Computed properties of Rb4HIBr2 (P2/m)

Rb4HIBr2 was modelled from Rb4HClBr2 (P2/m) by replacing Cl by I.

Method
Our DFT code relaxed the cell in r2SCAN, with our DFT code's soft PAW datasets, plane waves to 500 eV, Gaussian smearing of 0.02 eV. A copy was also relaxed with the hybrid HSE06 (our DFT code), PBEsol (our DFT code) and the machine-learned potential MACE-MPA-0.

Computing times, on virtual CPUs of a shared AMD EPYC server
Method | k-points | One run
r2SCAN (our DFT code) | 4×6×4 | 90 s on 1 CPU
PBEsol (our DFT code) | 4×6×4 | 44 s on 1 CPU
r2SCAN+rVV10 (our DFT code) | 4×6×4 | 91 s on 2 CPUs
SCAN+rVV10 (VASP) | 4×6×4 | not given
HSE06 (our DFT code) | 2×4×2 | 74 s on 1 CPU
N12-SX (VASP) | 2×4×2 | not given
MACE-MPA-0 | n/a | under 1 s on 1 CPU
One run is the wall time to compute the 8-atom cell from scratch, at fixed geometry with those k-points, plus any analysis of its bands, orbitals and charges, which differs between methods. Semilocal runs correct the energies, forces and stresses of HSE06 (our DFT code) and N12-SX (VASP) for a coarse k-mesh, and a single run's time leaves them out.

Spin-orbit coupling is left out of the properties listed below, though the crystal holds I. The formation energy's elemental references include the Br2 molecule and the I2 molecule. The HSE06 k-mesh is coarse, which can put its gap about 0.05 eV off.

Structure
The crystal is monoclinic (P2/m). Its primitive cell in extended XYZ format, in Å:
8
Lattice="8.5138 0 0.0091 0 4.9024 0 -2.8134 0 7.9837" pbc="T T T"
H 0 0 0
I 4.257 2.451 0.005
Br -1.407 2.451 3.992
Br 2.85 0 3.996
Rb -0.166 0 5.979
Rb 5.867 0 2.014
Rb 1.294 2.451 1.948
Rb 4.406 2.451 6.045

Stability
At 0 K, r2SCAN finds a vibration that is very soft or unstable, though local-orbital optB88-vdW in the program SIESTA finds no imaginary vibration at the zone centre.

Properties
Property | r2SCAN | HSE06 | PBEsol | MACE-MPA-0
Band gap (eV) | 3.67 | 4.11 | 3.19 | n/a
Formation energy (eV/atom) | −1.526 | −1.398 | −1.348 | −1.372
Volume per atom (Å³) | 41.67 | 42.30 | 40.04 | 40.88
Bulk modulus (GPa) | n/a | 11 | 12 | 13
Long-wavelength refractive index | 1.58 | n/a | 1.65 | n/a
Shear modulus (GPa) | n/a | 6 | 6 | 6

In r2SCAN the gap is indirect; the valence edge is mainly H s.